Ca3RhSe6 (Fm-3m)

This crystal was derived from Ba3IrO6 (Fm-3m) by replacing Ba by Ca, then replacing Ir by Rh, then replacing O by Se.

The geometry is from r2SCAN (VASP, 520 eV cutoff) under symmetry constraints. Single-point runs followed with the hybrid HSE06 (VASP). Values from PBEsol (VASP) and the machine-learned potential SevenNet-0 follow a separate relaxation.

Computing times, on virtual CPUs of a shared Intel Xeon server
Method | k-points | One run
r2SCAN (VASP) | 6×6×6 | not given
r2SCAN (GPAW) | 6×6×6 | 8 min on 8 CPUs
PBEsol (VASP) | 6×6×6 | not given
SCAN+rVV10 (VASP) | 6×6×6 | not given
HSE06 (VASP) | 6×6×6 | not given
SevenNet-0 | n/a | under 1 s on 1 CPU
PBEsol+DMFT (w2dynamics) | 6×6×6 | not given
One run is the wall time to compute the 10-atom cell from scratch, at fixed geometry with those k-points, plus any analysis of its bands, orbitals and charges, which differs between methods. HSE06 (VASP) takes its exact exchange from every second k-point along each axis. DMFT's k-points and times are for primitive cells, which can have fewer atoms, and one run covers its bands and all the iterations of its loop.

A machine-learned potential finds that this structure, once disturbed, distorts and gains at least 339 meV per atom. r2SCAN tends to overstate a metal's moments. HSE06 tends to make a metal's bands too wide and its moments too large, so a GGA is often nearer to measurement. The density of states is a broadened average over interpolated bands, and can be 20% or more from the value at the Fermi level itself. The spins were started parallel, and another order may lie lower.

Property | Method and value
Formation energy (eV/atom) | r2SCAN gives −0.916, PBEsol gives −0.774, SevenNet-0 gives −0.774
Spin moment per atom (μB) | r2SCAN gives 0.16, HSE06 gives 0.15, PBEsol gives 0.10
Volume per atom (Å³) | r2SCAN gives 26.81, PBEsol gives 25.89, SevenNet-0 gives 27.98
Density of states at E_F (states/eV per atom) | r2SCAN gives 0.94, HSE06 gives 0.68, PBEsol gives 1.14

It has no band gap in r2SCAN, and the states at the Fermi level are mainly Se p and Rh d. It has none in HSE06 either. Dynamical mean-field theory (PBEsol+DMFT in w2dynamics; U = 4.5 eV and J = 0.67 eV on Rh d; a static U of 3 eV on Se p) describes the paramagnet at 600 K. Such results depend on U and J, and some true Mott insulators stay metals. The paramagnet is a Fermi liquid. It has a mass enhancement of 1.0 and no large unscreened d moment.

At 0 K, SevenNet-0 finds it unstable, with imaginary vibration at the zone centre (down to 123i cm⁻¹).

The crystal is cubic, Fm-3m (No. 225), with a = 10.236 Å. Its sites are Se 24e (0, 0, 0.2641); Ca 4a (0, 0, 0), 8c (1/4, 1/4, 1/4); Rh 4b (0, 0, 1/2).